Relaxed structures: K3TcC4N4O2

One point defect at a time was put into K3TcC4N4O2: K vacancy (6-fold site); K vacancy (4-fold site). The perfect cell has 28 atoms. Its lattice was held, and the atoms relaxed.

K3TcC4N4O2 (P-1), relaxed in r2SCAN:
{"group": "P-1", "cell": {"a": 6.291, "b": 6.973, "c": 7.451, "alpha": 107.83, "beta": 110.03, "gamma": 104.49}, "sites": [["C", "2i", 0.1007, 0.4014, 0.7498], ["C", "2i", 0.3271, 0.7936, 0.6714], ["K", "1a", 0, 0, 0], ["K", "2i", 0.4575, 0.665, 0.3019], ["N", "2i", 0.155, 0.3413, 0.8818], ["N", "2i", 0.4907, 0.0531, 0.2547], ["O", "2i", 0.1606, 0.3658, 0.3913], ["Tc", "1g", 0, 0.5, 0.5]]}

K3TcC4N4O2 (P-1), relaxed in PBEsol:
{"group": "P-1", "cell": {"a": 6.289, "b": 6.947, "c": 7.433, "alpha": 107.07, "beta": 110.42, "gamma": 104.8}, "sites": [["C", "2i", 0.1023, 0.4027, 0.7499], ["C", "2i", 0.3265, 0.7903, 0.6669], ["K", "1a", 0, 0, 0], ["K", "2i", 0.4568, 0.6658, 0.3005], ["N", "2i", 0.1573, 0.3437, 0.8853], ["N", "2i", 0.4892, 0.0548, 0.2579], ["O", "2i", 0.1579, 0.3642, 0.3907], ["Tc", "1g", 0, 0.5, 0.5]]}

K3TcC4N4O2 (P-1), relaxed in r2SCAN+D3(BJ):
{"group": "P-1", "cell": {"a": 6.251, "b": 6.943, "c": 7.408, "alpha": 108.58, "beta": 109.88, "gamma": 104.03}, "sites": [["C", "2i", 0.0992, 0.3995, 0.7488], ["C", "2i", 0.326, 0.7964, 0.6756], ["K", "1a", 0, 0, 0], ["K", "2i", 0.4566, 0.6638, 0.3009], ["N", "2i", 0.1525, 0.3372, 0.8796], ["N", "2i", 0.4919, 0.0494, 0.2505], ["O", "2i", 0.1642, 0.3663, 0.3907], ["Tc", "1g", 0, 0.5, 0.5]]}

A neutral K vacancy (6-fold site) in K3TcC4N4O2 (P-1), 28-atom cell, spin-polarized, relaxed in r2SCAN:
27
Lattice="-3.7473 3.0453 -6.2989 4.5664 6.7375 0.007 4.2687 -3.7288 -6.3396" pbc="T T T"
K 1.47 2.827 -10.77
O -0.049 0.632 -10.046
O 3.149 1.712 -8.802
C 5.721 2.645 -8.387
C -0.544 2.677 -8.382
K 1.606 -0.56 -8.266
C 4.881 -0.244 -7.915
N 0.192 3.464 -7.944
N 6.324 3.518 -7.916
C 3.091 6.522 -7.858
N 5.06 -1.019 -7.068
N 3.194 5.708 -7.033
K 2.544 3.027 -6.316
N 1.894 0.346 -5.598
N 0.028 7.073 -5.563
C 1.997 -0.468 -4.774
N -1.236 2.536 -4.716
N 4.896 2.59 -4.687
C 0.207 6.298 -4.717
K 3.482 6.614 -4.365
C -0.633 3.409 -4.244
C 5.632 3.377 -4.249
O 1.938 4.342 -3.83
Tc 2.134 -1.864 -3.17
Tc 0.41 4.891 -3.146
O 5.137 5.422 -2.585
K 3.618 3.227 -1.861

A neutral K vacancy (6-fold site) in K3TcC4N4O2 (P-1), 28-atom cell, spin-polarized, relaxed in PBEsol (doubtful):
27
Lattice="-3.7248 3.0089 -6.2646 4.5495 6.6928 0.0181 4.3037 -3.749 -6.3724" pbc="T T T"
K 1.505 2.764 -10.755
O -0.006 0.578 -10.022
O 3.196 1.66 -8.793
C -0.512 2.618 -8.379
C 5.763 2.577 -8.428
K 1.65 -0.6 -8.26
C 4.942 -0.276 -7.926
N 0.224 3.409 -7.928
N 6.368 3.455 -7.95
C 3.105 6.451 -7.837
N 5.136 -1.036 -7.059
N 3.195 5.643 -6.995
K 2.564 2.976 -6.309
N 1.933 0.31 -5.624
N -0.008 6.988 -5.56
C 2.024 -0.498 -4.782
N -1.239 2.497 -4.669
N 4.905 2.544 -4.691
C 0.187 6.229 -4.692
K 3.478 6.552 -4.359
C 5.641 3.335 -4.24
C -0.635 3.375 -4.191
O 1.933 4.293 -3.826
Tc 2.152 -1.874 -3.186
Tc 0.412 4.851 -3.123
O 5.134 5.375 -2.597
K 3.623 3.188 -1.864

A neutral K vacancy (6-fold site) in K3TcC4N4O2 (P-1), 28-atom cell, spin-polarized, relaxed in r2SCAN+D3(BJ):
27
Lattice="-3.7317 3.0512 -6.2633 4.5623 6.7399 -0.007 4.208 -3.6786 -6.2504" pbc="T T T"
K 1.436 2.86 -10.694
O -0.064 0.666 -9.969
O 3.079 1.742 -8.718
C -0.566 2.711 -8.303
K 1.566 -0.524 -8.183
C 5.631 2.689 -8.241
N 0.166 3.507 -7.876
C 4.808 -0.225 -7.845
C 3.07 6.548 -7.8
N 6.202 3.569 -7.743
N 4.977 -1.023 -7.017
N 3.169 5.727 -6.983
K 2.519 3.056 -6.26
N 1.869 0.385 -5.538
N 0.061 7.135 -5.503
N -1.163 2.543 -4.778
C 1.968 -0.436 -4.721
C 0.23 6.338 -4.675
N 4.872 2.605 -4.645
C -0.592 3.424 -4.28
K 3.472 6.637 -4.338
C 5.605 3.402 -4.218
O 1.959 4.371 -3.802
Tc 2.104 -1.839 -3.125
Tc 0.415 4.896 -3.135
O 5.103 5.447 -2.552
K 3.603 3.253 -1.826

A neutral K vacancy (4-fold site) in K3TcC4N4O2 (P-1), 28-atom cell, spin-polarized, relaxed in r2SCAN:
27
Lattice="-3.7473 3.0453 -6.2989 4.5664 6.7375 0.007 4.2687 -3.7288 -6.3396" pbc="T T T"
K 5.053 6.046 -12.573
O -0.132 0.447 -10.099
Tc 4.653 1.184 -9.495
Tc -1.568 1.199 -9.447
O 3.236 1.698 -8.619
C -0.443 2.628 -8.357
C 5.784 2.651 -8.431
K 1.603 -0.518 -8.19
C 4.85 -0.377 -8.058
N 6.49 3.456 -7.977
N 0.17 3.43 -7.783
C 3.124 6.513 -7.85
N 4.951 -1.3 -7.36
N 3.227 5.706 -7.019
K 2.497 3.029 -6.291
N 0.211 7.088 -5.601
N 1.786 0.373 -5.529
N 4.806 2.85 -4.827
C 2.011 -0.415 -4.705
N -1.385 2.631 -4.711
C 0.192 6.322 -4.728
K 3.542 6.596 -4.378
C -0.728 3.475 -4.259
C 5.561 3.552 -4.292
O 1.941 4.369 -3.803
O 5.223 5.44 -2.424
K 3.615 3.1 -1.942

A neutral K vacancy (4-fold site) in K3TcC4N4O2 (P-1), 28-atom cell, spin-polarized, relaxed in PBEsol:
27
Lattice="-3.7248 3.0089 -6.2646 4.5495 6.6928 0.0181 4.3037 -3.749 -6.3724" pbc="T T T"
K 5.063 5.927 -12.547
O -0.107 0.373 -10.086
Tc 4.705 1.127 -9.498
Tc -1.532 1.14 -9.417
O 3.313 1.645 -8.58
C 5.826 2.6 -8.475
C -0.389 2.562 -8.37
K 1.639 -0.534 -8.18
C 4.889 -0.463 -8.123
N 6.521 3.42 -8.013
N 0.245 3.367 -7.807
C 3.147 6.446 -7.808
N 3.239 5.654 -6.951
K 2.521 2.983 -6.287
N 0.164 7.003 -5.593
N 1.823 0.338 -5.539
N 4.778 2.823 -4.814
C 2.031 -0.453 -4.703
N -1.39 2.631 -4.693
C 0.174 6.252 -4.698
C 5.545 3.515 -4.267
K 3.571 6.567 -4.348
C -0.722 3.467 -4.222
O 1.962 4.343 -3.776
O 5.232 5.398 -2.403
K 3.622 3.048 -1.94
N 0.677 2.339 -1.071

A neutral K vacancy (4-fold site) in K3TcC4N4O2 (P-1), 28-atom cell, spin-polarized, relaxed in r2SCAN+D3(BJ):
27
Lattice="-3.7317 3.0512 -6.2633 4.5623 6.7399 -0.007 4.208 -3.6786 -6.2504" pbc="T T T"
K 5.026 6.103 -12.482
O -0.135 0.489 -10.023
Tc -1.583 1.222 -9.38
Tc 4.591 1.245 -9.385
O 3.154 1.748 -8.538
C -0.473 2.652 -8.279
C 5.708 2.713 -8.312
K 1.549 -0.467 -8.107
C 4.793 -0.304 -7.935
N 6.417 3.521 -7.87
C 3.098 6.528 -7.807
N 0.137 3.457 -7.706
N 4.9 -1.224 -7.234
N 3.2 5.714 -6.983
K 2.462 3.064 -6.225
N 0.239 7.11 -5.569
N 1.758 0.424 -5.46
N 4.802 2.844 -4.812
C 1.988 -0.381 -4.653
N -1.356 2.628 -4.7
C 0.204 6.337 -4.703
K 3.514 6.611 -4.357
C 5.548 3.561 -4.284
C -0.706 3.479 -4.248
O 1.944 4.383 -3.775
O 5.18 5.447 -2.415
K 3.606 3.105 -1.926
